Relaxed structures: Li2ZnCdP2

A uniaxial stress strained Li2ZnCdP2 along [100]. Positive strain is tensile. Indices refer to the conventional cell of the ordered crystal (P-4m2). On the cubic axes of the simpler crystal in which Cd and Zn aren't told apart, [100] is of the type <110>. The atoms and the rest of the lattice relaxed, so that the only stress is the imposed one.

Li2ZnCdP2 (P-4m2), -2% uniaxial strain along [100], relaxed in PBE (VASP):
{"group": "Pmm2", "cell": {"a": 4.116, "b": 4.213, "c": 5.979}, "sites": [["Cd", "1b", 0, 0.5, 0.2472], ["Li", "1b", 0, 0.5, 0.7512], ["Li", "1c", 0.5, 0, 0.2525], ["P", "1a", 0, 0, 0.9817], ["P", "1d", 0.5, 0.5, 0.5183], ["Zn", "1c", 0.5, 0, 0.7492]]}

Li2ZnCdP2 (P-4m2), -1% uniaxial strain along [100], relaxed in PBE (VASP):
{"group": "Pmm2", "cell": {"a": 4.158, "b": 4.207, "c": 5.963}, "sites": [["Cd", "1b", 0, 0.5, 0.2486], ["Li", "1b", 0, 0.5, 0.7505], ["Li", "1c", 0.5, 0, 0.2512], ["P", "1a", 0, 0, 0.9817], ["P", "1d", 0.5, 0.5, 0.5183], ["Zn", "1c", 0.5, 0, 0.7496]]}

Li2ZnCdP2 (P-4m2), +1% uniaxial strain along [100], relaxed in PBE (VASP):
{"group": "Pmm2", "cell": {"a": 4.194, "b": 4.242, "c": 5.933}, "sites": [["Cd", "1c", 0.5, 0, 0.7487], ["Li", "1b", 0, 0.5, 0.7512], ["Li", "1c", 0.5, 0, 0.2504], ["P", "1a", 0, 0, 0.0183], ["P", "1d", 0.5, 0.5, 0.4816], ["Zn", "1b", 0, 0.5, 0.2498]]}

Li2ZnCdP2 (P-4m2), +2% uniaxial strain along [100], relaxed in PBE (VASP):
{"group": "Pmm2", "cell": {"a": 4.187, "b": 4.284, "c": 5.92}, "sites": [["Cd", "1c", 0.5, 0, 0.7476], ["Li", "1b", 0, 0.5, 0.7522], ["Li", "1c", 0.5, 0, 0.2507], ["P", "1a", 0, 0, 0.0182], ["P", "1d", 0.5, 0.5, 0.4816], ["Zn", "1b", 0, 0.5, 0.2497]]}

Li2ZnCdP2 (P-4m2), +2% uniaxial strain along [100], other dimensions held, relaxed in PBE (VASP):
{"group": "Pmm2", "cell": {"a": 4.2, "b": 4.284, "c": 5.948}, "sites": [["Cd", "1c", 0.5, 0, 0.7479], ["Li", "1b", 0, 0.5, 0.752], ["Li", "1c", 0.5, 0, 0.2506], ["P", "1a", 0, 0, 0.0181], ["P", "1d", 0.5, 0.5, 0.4817], ["Zn", "1b", 0, 0.5, 0.2498]]}
